Orthorhombic LaVN2F2 from first principles

The starting structure is that of LaVO4 (I4_1/amd), with O replaced by equal parts of N and F in one ordered arrangement.

Method
Structure relaxed by PBEsol in the program GPAW. Relaxed separately: the machine-learned potential PET-MAD-S 1.6.

Computing times, on virtual CPUs of a shared server
Method | k-points | One run
PBEsol (GPAW) | 5×5×5 | 15 min on 8 CPUs
PET-MAD-S 1.6 | n/a | under 1 s on 1 CPU
One run is the wall time to compute the 12-atom cell from scratch, at fixed geometry with those k-points, plus any analysis of its bands, orbitals and charges, which differs between methods.

Properties
Band gap (eV): PBEsol gives 1.36
Formation energy (eV/atom): PBEsol gives −2.074, PET-MAD-S 1.6 gives −2.360
Volume per atom (Å³): PBEsol gives 15.90, PET-MAD-S 1.6 gives 16.26
Harmonic-mean electron mass (m_e): PBEsol gives 1.745

In PBEsol the gap is direct; the valence edge is mainly N p; the conduction edge is mainly V d.

Stability
At 0 K, PET-MAD-S 1.6 finds almost no stiffness against one strain.

Structure
The crystal is orthorhombic (Imma). Its primitive cell in POSCAR format:
LaVN2F2
1.0
-3.8926 3.6634 3.3443
3.8926 -3.6634 3.3443
3.8926 3.6634 -3.3443
N F V La
4 4 2 2
Direct
0.1385 0.2113 0.9272
0.7841 0.2113 0.5728
0.8615 0.7887 0.0728
0.2159 0.7887 0.4272
0.693 0.2598 0.0668
0.693 0.6262 0.4332
0.307 0.7402 0.9332
0.307 0.3738 0.5668
0.8831 0.6331 0.25
0.1169 0.3669 0.75
0.6485 0.8985 0.75
0.3515 0.1015 0.25

La has 4 F at 2.48 to 2.69 and 4 N at 2.46 to 2.48 Å; V has 2 F at 1.91 and 2 N at 1.66 Å.